Computed properties of Cd2Zn2S3Se (R3m)

The starting structure is that of ZnS (F-43m), with 1/4 of the S replaced by Se and 1/2 of the Zn replaced by Cd in one ordered arrangement.

VASP relaxed the cell in r2SCAN, with PBE PAW potentials (S, Zn, Se, Cd), a 450 eV cutoff, Gaussian smearing of 0.02 eV. That geometry also served for the hybrid r2SCANh (VASP). A copy was also relaxed with PBEsol (VASP).

Computing times, on virtual CPUs of a shared Intel Xeon server
Method | k-points | One run
r2SCAN (VASP) | 7×7×7 | 5.1 min on 16 CPUs
PBEsol (VASP) | 7×7×7 | 2.6 min on 8 CPUs
r2SCAN+D3(BJ) (VASP) | 7×7×7 | 65 min on 8 CPUs
r2SCANh (VASP) | 4×4×4 | 69 min on 16 CPUs
One run is the wall time to compute the 16-atom cell from scratch, at fixed geometry with those k-points, plus any analysis of its bands, orbitals and charges, which differs between methods.

The formation energy's elemental references include the S8 molecule.

data_Cd2Zn2S3Se
_symmetry_space_group_name_H-M 'R3m'
_symmetry_Int_Tables_number 160
_cell_length_a 4.005
_cell_length_b 4.005
_cell_length_c 80.079
_cell_angle_alpha 90
_cell_angle_beta 90
_cell_angle_gamma 120
loop_
_atom_site_label
_atom_site_fract_x
_atom_site_fract_y
_atom_site_fract_z
S1 0 0 0.8469
S2 0 0 0.2241
S3 0 0 0.595
S4 0 0 0.966
S5 0 0 0.3372
S6 0 0 0.7146
Zn1 0 0 0.9951
Zn2 0 0 0.5051
Zn3 0 0 0.2531
Zn4 0 0 0.6241
Se1 0 0 0.094
Se2 0 0 0.4746
Cd1 0 0 0.3688
Cd2 0 0 0.746
Cd3 0 0 0.1267
Cd4 0 0 0.8786

At 0 K, the machine-learned potential SevenNet-0+D3(BJ) finds no imaginary vibration in a supercell of 64 atoms.

Band gap (eV): r2SCAN gives 0.97, r2SCANh gives 1.52, PBEsol gives 0.45
Formation energy (eV/atom): r2SCAN gives −0.819, PBEsol gives −0.648
Volume per atom (Å³): r2SCAN gives 23.17, PBEsol gives 22.69
Harmonic-mean electron mass (m_e): r2SCAN gives 0.153, PBEsol gives 0.104

In r2SCAN the gap is direct; the valence edge is mainly Se p; the conduction edge is mainly S s, Zn s and Cd s. Local-orbital PBEsol in the program CP2K has no result, as its relaxation didn't settle in 14 steps.